Crystal record: Be2LiZnAl2 (Pm)

Be2LiZnAl2 was derived from Be2CuZnAl2 (Pm; itself made from Al2Cu by substitution) by replacing Cu by Li.

We optimised the atoms and lattice with plane-wave PBE in VASP, keeping the symmetry. For comparison we relaxed it with the machine-learned potential PET-OMat-S.

Computing times, on virtual CPUs of a shared server
Method | k-points | One run
PBE (VASP) | 6×6×5 | 5.2 min on 1 CPU
PET-OMat-S | n/a | under 1 s on 1 CPU
One run is the wall time to compute the 12-atom cell from scratch, at fixed geometry with those k-points, plus any analysis of its bands, orbitals and charges, which differs between methods.

An atom moved by 1.0 Å as the cell relaxed, so its bonds may not be those that it was built with. The cell's proportions changed by 22% as it relaxed. A machine-learned potential finds that this structure, once disturbed, distorts and gains at least 125 meV per atom. The density of states is a broadened average over interpolated bands, and can be 20% or more from the value at the Fermi level itself.

Method | Formation energy (eV/atom) | Volume per atom (Å³) | Density of states within 0.4 eV of E_F (states/eV per atom)
PBE | 0.222 | 14.82 | 0.22
PET-OMat-S | 0.210 | 14.31 | n/a

It has no band gap in PBE.

At 0 K, PET-OMat-S finds it unstable, with imaginary vibration at the zone centre (down to 257i cm⁻¹). In PBE it is unstable against its elements.

data_Be2LiZnAl2
_symmetry_space_group_name_H-M 'Pm'
_symmetry_Int_Tables_number 6
_cell_length_a 6.487
_cell_length_b 4.77
_cell_length_c 6.589
_cell_angle_alpha 90
_cell_angle_beta 119.29
_cell_angle_gamma 90
loop_
_atom_site_label
_atom_site_fract_x
_atom_site_fract_y
_atom_site_fract_z
Be1 0.4519 0.5 0.4399
Be2 0.5662 0.5 0.8177
Be3 0.8499 0.5 0.7223
Be4 0.6321 0 0.6824
Al1 0.3712 0 0.2688
Al2 0.5214 0 0.9715
Al3 0.3001 0.5 0.0066
Al4 0.0304 0 0.7877
Li1 0.9396 0.255 0.0991
Zn1 0.1988 0.2507 0.5525